Relaxed structures: InAlP2

In InAlP2, one Al atom in 9 was replaced by Ga or Hg. All runs used one cell of 36 atoms, in which the atoms and the lattice relaxed.

Ga substituting for Al in InAlP2 (P3m1), 1 in 9, relaxed in PBEsol:
{"group": "R3m", "cell": {"a": 11.999, "c": 19.74}, "sites": [["Al", "3a", 0, 0, 0.3894], ["Al", "3a", 0, 0, 0.7227], ["Al", "18c", 0.0001, 0.3336, 0.7226], ["Ga", "3a", 0, 0, 0.0554], ["In", "9b", 0.2219, 0.111, 0.2211], ["In", "9b", 0.2221, 0.4442, 0.5546], ["In", "9b", 0.2222, 0.4444, 0.2213], ["P", "3a", 0, 0, 0.2697], ["P", "3a", 0, 0, 0.603], ["P", "3a", 0, 0, 0.9358], ["P", "9b", 0.2217, 0.1109, 0.0921], ["P", "9b", 0.2222, 0.1111, 0.4256], ["P", "9b", 0.2222, 0.4444, 0.4256], ["P", "18c", 0.0002, 0.3335, 0.9363]]}

Hg substituting for Al in InAlP2 (P3m1), 1 in 9, relaxed in PBEsol:
{"group": "R3m", "cell": {"a": 12.026, "c": 19.818}, "sites": [["Al", "3a", 0, 0, 0.0558], ["Al", "3a", 0, 0, 0.3894], ["Al", "18c", 0.0004, 0.3325, 0.3899], ["Hg", "3a", 0, 0, 0.724], ["In", "9b", 0.221, 0.442, 0.5551], ["In", "9b", 0.222, 0.444, 0.8876], ["In", "9b", 0.2221, 0.4443, 0.219], ["P", "3a", 0, 0, 0.2694], ["P", "3a", 0, 0, 0.5973], ["P", "3a", 0, 0, 0.9357], ["P", "9b", 0.2167, 0.4335, 0.428], ["P", "9b", 0.2218, 0.4436, 0.0909], ["P", "9b", 0.222, 0.4441, 0.7588], ["P", "18c", 0.0013, 0.3334, 0.2702]]}
